Relaxed structures: SrNi2V2O8

In SrNi2V2O8, one O atom in 32 (4-fold site) was replaced by F or S. All runs used one cell of 52 atoms, in which the atoms and the lattice relaxed.

SrNi2V2O8 (R-3), spin-polarized, relaxed in r2SCAN+rVV10:
{"group": "R-3", "cell": {"a": 4.956, "c": 21.261}, "sites": [["Ni", "6c", 0, 0, 0.1704], ["O", "6c", 0, 0, 0.3428], ["O", "18f", 0.0057, 0.6819, 0.1113], ["Sr", "3a", 0, 0, 0], ["V", "6c", 0, 0, 0.4205]]}

SrNi2V2O8 (R-3), spin-polarized, relaxed in r2SCANh:
{"group": "R-3", "cell": {"a": 4.971, "c": 21.495}, "sites": [["Ni", "6c", 0, 0, 0.1703], ["O", "6c", 0, 0, 0.3446], ["O", "18f", 0.0066, 0.3486, 0.7782], ["Sr", "3a", 0, 0, 0], ["V", "6c", 0, 0, 0.4212]]}

SrNi2V2O8 (R-3), spin-polarized, relaxed in HSE06:
{"group": "R-3", "cell": {"a": 4.989, "c": 21.766}, "sites": [["Ni", "6c", 0, 0, 0.1702], ["O", "6c", 0, 0, 0.3466], ["O", "18f", 0.0044, 0.6559, 0.7786], ["Sr", "3a", 0, 0, 0], ["V", "6c", 0, 0, 0.4219]]}

F substituting for O (4-fold site) in SrNi2V2O8 (R-3), 1 in 32, spin-polarized, relaxed in r2SCAN:
{"group": "R3", "cell": {"a": 9.951, "c": 21.531}, "sites": [["F", "3a", 0, 0, 0.8378], ["Ni", "3a", 0, 0, 0.3313], ["Ni", "3a", 0, 0, 0.6697], ["Ni", "9b", 0.0001, 0.5006, 0.3293], ["Ni", "9b", 0.167, 0.3342, 0.0036], ["O", "3a", 0, 0, 0.1549], ["O", "9b", 0.0029, 0.6621, 0.3885], ["O", "9b", 0.0032, 0.5017, 0.8445], ["O", "9b", 0.0038, 0.1735, 0.7211], ["O", "9b", 0.0039, 0.1636, 0.3893], ["O", "9b", 0.0078, 0.3373, 0.9453], ["O", "9b", 0.0084, 0.8364, 0.9458], ["O", "9b", 0.1623, 0.1591, 0.6115], ["O", "9b", 0.1639, 0.6702, 0.9459], ["O", "9b", 0.1691, 0.8308, 0.4897], ["O", "9b", 0.1701, 0.4959, 0.7211], ["Sr", "3a", 0, 0, 0.4996], ["Sr", "9b", 0.1739, 0.348, 0.8324], ["V", "3a", 0, 0, 0.0774], ["V", "3a", 0, 0, 0.922], ["V", "9b", 0.0001, 0.5001, 0.9217], ["V", "9b", 0.1671, 0.832, 0.4127]]}

F substituting for O (4-fold site) in SrNi2V2O8 (R-3), 1 in 32, spin-polarized, relaxed in PBEsol (doubtful):
{"group": "R3", "cell": {"a": 9.847, "c": 21.569}, "sites": [["F", "3a", 0, 0, 0.8383], ["Ni", "3a", 0, 0, 0.3318], ["Ni", "3a", 0, 0, 0.6691], ["Ni", "9b", 0.0013, 0.5002, 0.3304], ["Ni", "9b", 0.1669, 0.3348, 0.0036], ["O", "3a", 0, 0, 0.1535], ["O", "9b", 0.0029, 0.1622, 0.389], ["O", "9b", 0.0049, 0.5006, 0.8449], ["O", "9b", 0.0049, 0.8387, 0.9473], ["O", "9b", 0.0054, 0.1725, 0.7205], ["O", "9b", 0.0071, 0.3346, 0.9471], ["O", "9b", 0.0079, 0.6735, 0.7208], ["O", "9b", 0.1611, 0.1606, 0.6122], ["O", "9b", 0.166, 0.673, 0.9466], ["O", "9b", 0.1668, 0.4935, 0.7202], ["O", "9b", 0.167, 0.8279, 0.4896], ["Sr", "3a", 0, 0, 0.4991], ["Sr", "9b", 0.1771, 0.3562, 0.8302], ["V", "3a", 0, 0, 0.0756], ["V", "3a", 0, 0, 0.9212], ["V", "9b", 0.0005, 0.5, 0.9224], ["V", "9b", 0.166, 0.8305, 0.4124]]}

F substituting for O (4-fold site) in SrNi2V2O8 (R-3), 1 in 32, spin-polarized, relaxed in r2SCAN+rVV10:
{"group": "R3", "cell": {"a": 9.925, "c": 21.229}, "sites": [["F", "3a", 0, 0, 0.8358], ["Ni", "3a", 0, 0, 0.3309], ["Ni", "3a", 0, 0, 0.6701], ["Ni", "9b", 0.1661, 0.8326, 0.6623], ["Ni", "9b", 0.167, 0.3342, 0.0039], ["O", "3a", 0, 0, 0.1568], ["O", "9b", 0.0023, 0.5014, 0.8427], ["O", "9b", 0.0028, 0.6617, 0.3891], ["O", "9b", 0.0036, 0.163, 0.3899], ["O", "9b", 0.0046, 0.174, 0.7217], ["O", "9b", 0.0081, 0.3369, 0.9446], ["O", "9b", 0.0089, 0.8359, 0.9449], ["O", "9b", 0.1616, 0.1587, 0.6109], ["O", "9b", 0.1642, 0.6708, 0.9452], ["O", "9b", 0.1694, 0.3389, 0.4915], ["O", "9b", 0.1698, 0.4954, 0.7216], ["Sr", "3a", 0, 0, 0.4999], ["Sr", "9b", 0.1729, 0.8271, 0.8327], ["V", "3a", 0, 0, 0.0784], ["V", "3a", 0, 0, 0.9212], ["V", "9b", 0, 0.5001, 0.9209], ["V", "9b", 0.1673, 0.8321, 0.4135]]}

S substituting for O (4-fold site) in SrNi2V2O8 (R-3), 1 in 32, spin-polarized, relaxed in r2SCAN:
{"group": "R3", "cell": {"a": 9.955, "c": 22.187}, "sites": [["Ni", "3a", 0, 0, 0.1701], ["Ni", "3a", 0, 0, 0.8287], ["Ni", "9b", 0.0016, 0.4993, 0.8317], ["Ni", "9b", 0.1668, 0.3337, 0.5032], ["O", "3a", 0, 0, 0.652], ["O", "9b", 0.0009, 0.6619, 0.8877], ["O", "9b", 0.0029, 0.1617, 0.8841], ["O", "9b", 0.0039, 0.8368, 0.4504], ["O", "9b", 0.0044, 0.5041, 0.3485], ["O", "9b", 0.0071, 0.3378, 0.4463], ["O", "9b", 0.0189, 0.5047, 0.6514], ["O", "9b", 0.1599, 0.4925, 0.8861], ["O", "9b", 0.1625, 0.1609, 0.1134], ["O", "9b", 0.1634, 0.6717, 0.4459], ["O", "9b", 0.1689, 0.4963, 0.2216], ["S", "3a", 0, 0, 0.332], ["Sr", "3a", 0, 0, 0.9995], ["Sr", "9b", 0.1712, 0.3563, 0.3339], ["V", "3a", 0, 0, 0.427], ["V", "3a", 0, 0, 0.5765], ["V", "9b", 0.0047, 0.5032, 0.577], ["V", "9b", 0.1658, 0.8315, 0.7568]]}

S substituting for O (4-fold site) in SrNi2V2O8 (R-3), 1 in 32, spin-polarized, relaxed in PBEsol:
{"group": "R3", "cell": {"a": 9.85, "c": 22.153}, "sites": [["Ni", "3a", 0, 0, 0.1698], ["Ni", "3a", 0, 0, 0.829], ["Ni", "9b", 0, 0.4998, 0.1694], ["Ni", "9b", 0.0013, 0.4989, 0.832], ["O", "3a", 0, 0, 0.6515], ["O", "9b", 0.0008, 0.1601, 0.8832], ["O", "9b", 0.0015, 0.8397, 0.1145], ["O", "9b", 0.0015, 0.1727, 0.2188], ["O", "9b", 0.0032, 0.8341, 0.451], ["O", "9b", 0.005, 0.5053, 0.3489], ["O", "9b", 0.0064, 0.3358, 0.4472], ["O", "9b", 0.0069, 0.6716, 0.2204], ["O", "9b", 0.0197, 0.5034, 0.6512], ["O", "9b", 0.1661, 0.4942, 0.2204], ["O", "9b", 0.1663, 0.6741, 0.4469], ["S", "3a", 0, 0, 0.3318], ["Sr", "3a", 0, 0, 0.9992], ["Sr", "9b", 0.1684, 0.3572, 0.3339], ["V", "3a", 0, 0, 0.4273], ["V", "3a", 0, 0, 0.5756], ["V", "9b", 0.0043, 0.5031, 0.5765], ["V", "9b", 0.165, 0.8307, 0.7576]]}

S substituting for O (4-fold site) in SrNi2V2O8 (R-3), 1 in 32, spin-polarized, relaxed in r2SCAN+rVV10:
{"group": "R3", "cell": {"a": 9.936, "c": 21.763}, "sites": [["Ni", "3a", 0, 0, 0.1701], ["Ni", "3a", 0, 0, 0.8287], ["Ni", "9b", 0.0013, 0.4992, 0.8311], ["Ni", "9b", 0.1668, 0.833, 0.5036], ["O", "3a", 0, 0, 0.6543], ["O", "9b", 0.0008, 0.661, 0.8886], ["O", "9b", 0.0024, 0.1607, 0.8857], ["O", "9b", 0.0041, 0.5036, 0.3461], ["O", "9b", 0.0048, 0.8362, 0.4492], ["O", "9b", 0.0078, 0.3372, 0.4454], ["O", "9b", 0.0165, 0.5047, 0.654], ["O", "9b", 0.1591, 0.4922, 0.8863], ["O", "9b", 0.1617, 0.1603, 0.1123], ["O", "9b", 0.1632, 0.6715, 0.4453], ["O", "9b", 0.1688, 0.4958, 0.2222], ["S", "3a", 0, 0, 0.3299], ["Sr", "3a", 0, 0, 0.9996], ["Sr", "9b", 0.1735, 0.3545, 0.3341], ["V", "3a", 0, 0, 0.4262], ["V", "3a", 0, 0, 0.5775], ["V", "9b", 0.0044, 0.5031, 0.5782], ["V", "9b", 0.1665, 0.832, 0.7557]]}

S substituting for O (4-fold site) in SrNi2V2O8 (R-3), 1 in 32, spin-polarized, relaxed in r2SCANh:
{"group": "R3", "cell": {"a": 9.962, "c": 22.104}, "sites": [["Ni", "3a", 0, 0, 0.3285], ["Ni", "3a", 0, 0, 0.6703], ["Ni", "9b", 0.0017, 0.4994, 0.3315], ["Ni", "9b", 0.1669, 0.3338, 0.0035], ["O", "3a", 0, 0, 0.1522], ["O", "9b", 0.0021, 0.6628, 0.3881], ["O", "9b", 0.0042, 0.1625, 0.3846], ["O", "9b", 0.0042, 0.5039, 0.8484], ["O", "9b", 0.0042, 0.8381, 0.9502], ["O", "9b", 0.0075, 0.339, 0.9459], ["O", "9b", 0.0184, 0.5048, 0.1515], ["O", "9b", 0.1596, 0.4913, 0.3864], ["O", "9b", 0.162, 0.6708, 0.9455], ["O", "9b", 0.1634, 0.1605, 0.613], ["O", "9b", 0.1695, 0.0064, 0.0554], ["S", "3a", 0, 0, 0.832], ["Sr", "3a", 0, 0, 0.4994], ["Sr", "9b", 0.1718, 0.3562, 0.8338], ["V", "3a", 0, 0, 0.0769], ["V", "3a", 0, 0, 0.9269], ["V", "9b", 0.0047, 0.5032, 0.0772], ["V", "9b", 0.1659, 0.8316, 0.2565]]}

S substituting for O (4-fold site) in SrNi2V2O8 (R-3), 1 in 32, spin-polarized, relaxed in HSE06:
{"group": "R3", "cell": {"a": 9.987, "c": 22.626}, "sites": [["Ni", "3a", 0, 0, 0.3276], ["Ni", "3a", 0, 0, 0.6706], ["Ni", "9b", 0.002, 0.4992, 0.3323], ["Ni", "9b", 0.1666, 0.3338, 0.003], ["O", "3a", 0, 0, 0.1497], ["O", "9b", 0.0011, 0.3267, 0.2798], ["O", "9b", 0.0021, 0.6714, 0.7207], ["O", "9b", 0.0022, 0.5035, 0.8515], ["O", "9b", 0.0028, 0.8396, 0.9518], ["O", "9b", 0.0059, 0.1643, 0.3822], ["O", "9b", 0.0225, 0.5021, 0.1478], ["O", "9b", 0.16, 0.4906, 0.3864], ["O", "9b", 0.1615, 0.6711, 0.9458], ["O", "9b", 0.1645, 0.1615, 0.6144], ["O", "9b", 0.1684, 0.0058, 0.0555], ["S", "3a", 0, 0, 0.835], ["Sr", "3a", 0, 0, 0.5008], ["Sr", "9b", 0.1562, 0.3561, 0.8326], ["V", "3a", 0, 0, 0.0763], ["V", "3a", 0, 0, 0.9285], ["V", "9b", 0.0056, 0.5035, 0.0756], ["V", "9b", 0.1641, 0.8297, 0.2578]]}
